Computed properties of HfTiRuFe (P4mm)

HfTiRuFe was built from HfTiRuCo (P4mm) by replacing Co by Fe.

The geometry is from r2SCAN (VASP, 450 eV cutoff) under symmetry constraints. Single-point runs followed with RPA@r2SCAN (VASP). Values from PBEsol (VASP) follow a separate relaxation.

Computing times, on virtual CPUs of a shared Intel Xeon server
Method | k-points | One run
r2SCAN (VASP) | 11×11×6 | 5.4 min on 1 CPU
PBEsol (VASP) | 11×11×6 | 53 s on 1 CPU
LAK (VASP) | 11×11×6 | 5.8 min on 1 CPU
TM (VASP) | 11×11×6 | 4.9 min on 2 CPUs
RPA@r2SCAN (VASP) | n/a | 77 min on 8 CPUs
One run is the wall time to compute the 4-atom cell from scratch, at fixed geometry with those k-points, plus any analysis of its bands, orbitals and charges, which differs between methods. The RPA's time for a cell covers about twenty starts of its program, on the primitive cell and several k-meshes, which count as one run.

The properties listed below are for a state with no moment on Fe. The RPA's numerical error is about 5 meV per atom in a crystal with a clear gap and 15 in one without, or at times three times that, so it doesn't resolve smaller differences. Its formation energies count from magnetic elements whose own energies can be 0.1 to 0.2 eV per atom off. The Fermi velocity is from interpolated bands, which at times puts it 10 to 20% too low. The density of states is a broadened average over interpolated bands, and can be 20% or more from the value at the Fermi level itself.

data_HfTiRuFe
_symmetry_space_group_name_H-M 'P4mm'
_symmetry_Int_Tables_number 99
_cell_length_a 3.099
_cell_length_b 3.099
_cell_length_c 6.179
_cell_angle_alpha 90
_cell_angle_beta 90
_cell_angle_gamma 90
loop_
_atom_site_label
_atom_site_fract_x
_atom_site_fract_y
_atom_site_fract_z
Ti1 0 0 0.4872
Fe1 0.5 0.5 0.2537
Ru1 0.5 0.5 0.7308
Hf1 0 0 0

At 0 K, the machine-learned potential PET-OMat-S finds no imaginary vibration in a supercell of 16 atoms.

Property | Method and value
Formation energy (eV/atom) | r2SCAN gives −0.496, PBEsol gives −0.558, RPA@r2SCAN gives −0.517
Volume per atom (Å³) | r2SCAN gives 14.83, PBEsol gives 14.47
Density of states at E_F (states/eV per atom) | r2SCAN gives 0.24, PBEsol gives 0.39
Mean Fermi velocity (10⁵ m/s) | r2SCAN gives 3.5, PBEsol gives 2.9

It has no band gap in r2SCAN, and the states at the Fermi level are mainly Fe d and Ti d. With 15×15×8 k-points in place of 11×11×6, r2SCAN gives a mean Fermi velocity of 4.0 × 10⁵ m/s.